Computed properties of NbCoNiAl (P4mm)

NbCoNiAl was modelled from TiCoNiAl (P4mm; itself made from NiAl by substitution) by replacing Ti by Nb.

How was it computed?
The geometry is from PBE (VASP, 450 eV cutoff) under symmetry constraints. Single-point runs followed with r2SCAN (Quantum ESPRESSO). Values from the machine-learned potential PET-OMat-S follow a separate relaxation.

Computing times, on virtual CPUs of a shared server
Method | k-points | One run
PBE (VASP) | 12×12×6 | not given
r2SCAN (Quantum ESPRESSO) | 12×12×6 | 11 min on 6 CPUs
PET-OMat-S | n/a | under 1 s on 1 CPU
One run is the wall time to compute the 4-atom cell from scratch, at fixed geometry with those k-points, plus any analysis of its bands, orbitals and charges, which differs between methods.

The cell's proportions changed by 25% as it relaxed. The density of states is a broadened average over interpolated bands, and can be 20% or more from the value at the Fermi level itself. The Fermi velocity is from interpolated bands, which at times puts it 10 to 20% too low. The spins were started parallel, and another order may lie lower.

Where are the atoms?
data_NbCoNiAl
_symmetry_space_group_name_H-M 'P4mm'
_symmetry_Int_Tables_number 99
_cell_length_a 2.785
_cell_length_b 2.785
_cell_length_c 6.706
_cell_angle_alpha 90
_cell_angle_beta 90
_cell_angle_gamma 90
loop_
_atom_site_label
_atom_site_fract_x
_atom_site_fract_y
_atom_site_fract_z
Al1 0.5 0.5 0.756
Nb1 0.5 0.5 0.2416
Co1 0 0 0.9739
Ni1 0 0 0.5285

What does the calculation predict?
Property | PBE | PET-OMat-S | r2SCAN
Formation energy (eV/atom) | −0.411 | −0.397 | n/a
Spin moment per atom (μB) | 0.02 | n/a | 0.08
Volume per atom (Å³) | 13.01 | 13.04 | n/a
Bulk modulus (GPa) | n/a | 179 | n/a
Density of states at E_F (states/eV per atom) | 0.67 | n/a | 0.58
Highest phonon at Γ (cm⁻¹) | 327 | 330 | n/a
Mean Fermi velocity (10⁵ m/s) | 3.3 | n/a | 3.9

It has no band gap in PBE, and the states at the Fermi level are mainly Co d, Ni d and Nb d.

What is known of its stability?
At 0 K, PBE finds no imaginary vibration at the zone centre.